Relaxed structures: Fe

Films of Fe with (110) faces were cut to different thicknesses. Each has the bulk's composition, and bare surfaces. The in-plane lattice was held at the bulk's, and all atoms relaxed.

Fe (Im-3m), spin-polarized, relaxed in PBEsol (GPAW):
{"group": "Im-3m", "cell": {"a": 2.803}, "sites": [["Fe", "2a", 0, 0, 0]]}

The (110) surface of Fe (Im-3m), 5.9 Å film, spin-polarized, relaxed in PBEsol (GPAW):
3
Lattice="2.4271 0 0 -0.809 2.2883 0 0 0 16.9413" pbc="T T F"
Fe 0.809 1.144 6.471
Fe 0 0 8.471
Fe 0.809 1.144 10.47

The (110) surface of Fe (Im-3m), 9.9 Å film, spin-polarized, relaxed in PBEsol (GPAW):
5
Lattice="2.4271 0 0 -0.809 2.2883 0 0 0 20.8826" pbc="T T F"
Fe 0.809 1.144 6.494
Fe 0 0 8.465
Fe 0.809 1.144 10.441
Fe 0 0 12.417
Fe 0.809 1.144 14.388

The (110) surface of Fe (Im-3m), 13.8 Å film, spin-polarized, relaxed in PBEsol (GPAW):
7
Lattice="2.4271 0 0 -0.809 2.2883 0 0 0 24.8238" pbc="T T F"
Fe 0.809 1.144 6.486
Fe 0 0 8.458
Fe 0.809 1.144 10.443
Fe 0 0 12.412
Fe 0.809 1.144 14.381
Fe 0 0 16.366
Fe 0.809 1.144 18.338

The (110) surface of Fe (Im-3m), 13.8 Å film, spin-polarized, relaxed in r2SCAN (our DFT code):
7
Lattice="2.4829 0 0 -0.8276 2.3409 0 0 0 24.8238" pbc="T T F"
Fe 0.828 1.17 6.38
Fe 0 0 8.368
Fe 0.828 1.17 10.391
Fe 0 0 12.412
Fe 0.828 1.17 14.433
Fe 0 0 16.456
Fe 0.828 1.17 18.443

The (110) surface of Fe (Im-3m), 17.7 Å film, spin-polarized, relaxed in PBEsol (GPAW):
9
Lattice="2.4271 0 0 -0.809 2.2883 0 0 0 28.7651" pbc="T T F"
Fe 0.809 1.144 6.478
Fe 0 0 8.45
Fe 0.809 1.144 10.434
Fe 0 0 12.405
Fe 0.809 1.144 14.383
Fe 0 0 16.361
Fe 0.809 1.144 18.331
Fe 0 0 20.315
Fe 0.809 1.144 22.287

The (110) surface of Fe (Im-3m), 17.7 Å film, spin-polarized, relaxed in r2SCAN (our DFT code):
9
Lattice="2.4829 0 0 -0.8276 2.3409 0 0 0 28.7651" pbc="T T F"
Fe 0.828 1.17 6.319
Fe 0 0 8.309
Fe 0.828 1.17 10.333
Fe 0 0 12.357
Fe 0.828 1.17 14.383
Fe 0 0 16.408
Fe 0.828 1.17 18.432
Fe 0 0 20.456
Fe 0.828 1.17 22.447
